Magnetic moments of CsCuVO4 (P31c)

The starting structure is that of RbLiCrO4 (P31c), with Cr replaced by V, Li replaced by Cu, and Rb replaced by Cs.

VASP relaxed the atoms and the lattice in PBE+U, with PBE PAW potentials (O, V_pv, Cu, Cs_sv), a 520 eV cutoff, Gaussian smearing of 0.05 eV, U = 3.25 eV on V d and 5×5×3 k-points along the computed cell's own vectors. r2SCAN was run once at that geometry, with no U, from the same starting spins. The spins are collinear and spin–orbit coupling is left out, so no moment has an orbital part. An atom's moment is the part within a sphere round it, so the atoms' moments needn't add up to the cell's. In a test, a search of spin orders like the one below ended with antiparallel spins for three in four known antiferromagnets, and with parallel ones for seven in eight ferromagnets.

Computing times, on virtual CPUs of a shared Intel Xeon server
Method | k-points | Work | Runs | Total CPU time
PBE+U (VASP) | 5×5×3 | 1 cell of 14 atoms, relaxed | 9 | 4.6 h
r2SCAN (VASP) | 5×5×3 | 1 cell of 14 atoms, fixed geometry | 1 | 23 min
A total includes any relaxation, mostly from another method's geometry, and further runs for band edges, spin states, other properties or references, whose cells and meshes can differ.

In a metal, r2SCAN tends to overstate moments. The PBE+U formation energy is against the pure elements, each relaxed by the same method but with no U on V. It includes the fitted corrections of Wang et al. (2021) that the Materials Project uses: −0.687 eV for each O and −1.700 eV for each V. In a test on known compounds, such values lay typically 0.05 eV per atom from measured enthalpies, and over 0.18 in one case of ten. It doesn't show whether the crystal is stable against other compounds.

Property | Method and value
Net spin moment of the 14-atom cell | PBE+U gives 2.00 μB, r2SCAN gives 2.01 μB
Formation energy | PBE+U gives −1.932 eV/atom
Volume | PBE+U gives 19.26 Å³ per atom

In PBE+U the state given has parallel spins, and no gap or one of under 0.1 eV. Its spins started with sizes of 3 μB on V and 1 μB on Cu. The crystal was first relaxed from a start with parallel spins, and two other patterns of signs were then tried at that geometry. The first state is the one given. The nearest other had antiparallel spins that cancel, and lay 11 meV per atom of Cu above it. An order that wasn't tried may lie lower. The relaxation kept the symmetry of the atoms and their starting spins. Any distortions of under 0.02 Å were then averaged out.

The crystal is trigonal, P31c (No. 159), with a = 5.676 Å, c = 9.667 Å. These and the sites are of the conventional cell, and the computed one has 14 atoms.

Element | Site | Position | Spin moment in PBE+U (μB) | Spin moment in r2SCAN (μB)
O | 6c | 0.6205, 0.0207, 0.2347 | 0.11 | 0.10
O | 2b | 2/3, 1/3, 0.4729 | 0.08 | 0.09
V | 2b | 2/3, 1/3, 0.2924 | −0.06 | −0.07
Cu | 2b | 1/3, 2/3, 0.1759 | 0.58 | 0.63
Cs | 2a | 0, 0, 0.4960 | 0.00 | 0.00